Monoclinic SrCaPd6Ga from first principles

SrCaPd6Ga was built from Ca2Pd6Ga (C2/m) by replacing 50% of the Ca by Sr in an ordered pattern.

r2SCAN: meta-GGA DFT, gave the structure
HSE06: hybrid DFT, relaxed for itself
PBEsol: plane-wave DFT, relaxed for itself

Computing times, on virtual CPUs of a shared AMD EPYC server
Method | k-points | One run
r2SCAN | 7×7×6 | 3.6 min on 1 CPU
PBEsol | 7×7×6 | 1.7 min on 1 CPU
r2SCAN+rVV10 | 7×7×6 | 1.9 min on 1 CPU
HSE06 | 7×7×6 | 1.9 min on 8 CPUs
HISS | 7×7×6 | 2 min on 8 CPUs
One run is the wall time to compute the 9-atom cell from scratch, at fixed geometry with those k-points, plus any analysis of its bands, orbitals and charges, which differs between methods.

HSE06 tends to make a metal's bands too wide and its moments too large, so a GGA is often nearer to measurement. The density of states is a broadened average over interpolated bands, and can be 20% or more from the value at the Fermi level itself.

The crystal is monoclinic (Cm). Its primitive cell in fractional coordinates:
a, b, c = 5.695, 5.695, 6.14 Å; α, β, γ = 102.81°, 102.81°, 60.39°
Sr 0.3592 0.3592 0.1632
Ca 0.6407 0.6407 0.8333
Ga 0.0004 0.0004 0.0002
Pd 0.1168 0.1168 0.6869
Pd 0.882 0.882 0.312
Pd 0.8795 0.3932 0.3166
Pd 0.1193 0.6089 0.6856
Pd 0.6089 0.1193 0.6856
Pd 0.3932 0.8795 0.3166

Property | Method and value
Formation energy (eV/atom) | r2SCAN gives −0.644, HSE06 gives −0.756, PBEsol gives −0.587
Volume per atom (Å³) | r2SCAN gives 18.59, HSE06 gives 18.79, PBEsol gives 18.12
Bulk modulus (GPa) | r2SCAN gives 104, PBEsol gives 109
Density of states within 0.4 eV of E_F (states/eV per atom) | r2SCAN gives 0.34, HSE06 gives 0.25, PBEsol gives 0.40
Shear modulus (GPa) | r2SCAN gives 35, PBEsol gives 37
Debye temperature from elasticity (K) | r2SCAN gives 259, PBEsol gives 265

It has no band gap in r2SCAN. It has none in HSE06 or HISS either.

At 0 K, PBEsol finds no imaginary vibration at the zone centre. Its r2SCAN energy of mixing from Ca2Pd6Ga and Sr2Pd6Ga in the C2/m structure is +4 meV/atom.